Relaxed structures: Ga4AlAs5

One point defect at a time was put into Ga4AlAs5: Ga vacancy (site 3 of 4); As vacancy (site 2 of 5). The perfect cell has 30 atoms. Its lattice was held, and the atoms relaxed.

A neutral Ga vacancy (site 3 of 4) in Ga4AlAs5 (R3m), 30-atom cell, spin-polarized, relaxed in PBEsol (GPAW):
29
Lattice="-6.0361 3.4849 0 -6.0361 -3.4849 0 2.012 1.1616 16.4112" pbc="T T T"
As -6.034 -1.164 0.83
As -2.013 -1.159 0.83
As -4.029 2.32 0.812
Ga -6.034 -1.163 3.314
Ga -2.012 -1.159 3.314
Ga -4.026 2.322 3.301
As -10.051 1.154 4.158
As -6.044 1.157 4.158
As -2.014 1.174 4.158
Al -10.001 1.128 6.661
Al -6.09 1.13 6.662
Al -2.011 1.229 6.661
As -4.022 0 7.399
As 0.001 0.002 7.399
As -8.046 0.001 7.655
Ga -4.023 0 9.886
Ga 0.001 0 9.886
As -6.243 -1.04 10.553
As -8.047 2.083 10.553
As -3.814 2.445 10.552
Ga -6.05 -1.154 13.016
Ga -8.048 2.307 13.016
Ga -4.014 2.329 13.016
As -4.027 -2.323 13.899
As -6.035 1.162 13.906
As -2.014 1.159 13.899
Ga -4.033 -2.32 16.376
Ga -6.03 1.165 16.386
Ga -2.013 1.153 16.376

A neutral As vacancy (site 2 of 5) in Ga4AlAs5 (R3m), 30-atom cell, relaxed in PBEsol (GPAW):
29
Lattice="-6.0362 3.4849 0.0001 -6.0361 -3.4849 0 2.0118 1.162 16.4112" pbc="T T T"
Ga -6.094 3.434 0.001
As -6.06 -1.2 0.816
As -8.083 2.217 0.791
As -4.058 2.273 0.803
Ga -6.062 -1.131 3.31
Ga -8.079 2.301 3.281
Ga -4.057 2.338 3.289
As -2.037 1.16 4.1
As -4.062 -2.313 4.161
As -6.061 1.207 4.183
Al -1.971 1.257 6.577
Al -4.084 -2.263 6.655
Al -6.08 1.358 6.688
As -8.056 0.089 7.403
As -4.049 0.111 7.353
As -0.037 0.183 7.669
Ga -3.735 0.286 9.765
Ga -7.845 -0.155 9.898
Ga -0.154 0.587 10.305
As -8.03 2.296 10.671
As -4.084 2.542 10.683
Ga -6.078 -1.46 12.817
Ga -8.113 2.169 13.123
Ga -4.055 2.171 13.114
As -6.079 0.912 13.78
As -10.127 1.015 13.935
As -2.034 1.016 13.91
Ga -6.066 1.041 16.299
Ga -2.02 1.106 16.392
